Relaxed structures: TiCu

Hydrostatic pressure was applied to TiCu. The atoms and the lattice relaxed at each pressure.

TiCu (P4/nmm), at 5 GPa, relaxed in PBEsol (VASP):
{"group": "P4/nmm", "origin": 2, "cell": {"a": 3.042, "c": 5.787}, "sites": [["Cu", "2c", 0.25, 0.25, 0.8902], ["Ti", "2c", 0.25, 0.25, 0.3554]]}

TiCu (P4/nmm), at 10 GPa, relaxed in PBEsol (VASP):
{"group": "P4/nmm", "origin": 2, "cell": {"a": 3.012, "c": 5.738}, "sites": [["Cu", "2c", 0.25, 0.25, 0.8902], ["Ti", "2c", 0.25, 0.25, 0.3557]]}

TiCu (P4/nmm), at 15 GPa, relaxed in PBEsol (VASP):
{"group": "P4/nmm", "origin": 2, "cell": {"a": 2.986, "c": 5.694}, "sites": [["Cu", "2c", 0.25, 0.25, 0.89], ["Ti", "2c", 0.25, 0.25, 0.3559]]}

TiCu (P4/nmm), at 15 GPa, relaxed in LDA (SIESTA):
{"group": "P4/nmm", "origin": 2, "cell": {"a": 2.95, "c": 5.646}, "sites": [["Cu", "2c", 0.25, 0.25, 0.89], ["Ti", "2c", 0.25, 0.25, 0.3554]]}

TiCu (P4/nmm), at 20 GPa, relaxed in PBEsol (VASP):
{"group": "P4/nmm", "origin": 2, "cell": {"a": 2.962, "c": 5.654}, "sites": [["Cu", "2c", 0.25, 0.25, 0.8899], ["Ti", "2c", 0.25, 0.25, 0.3562]]}
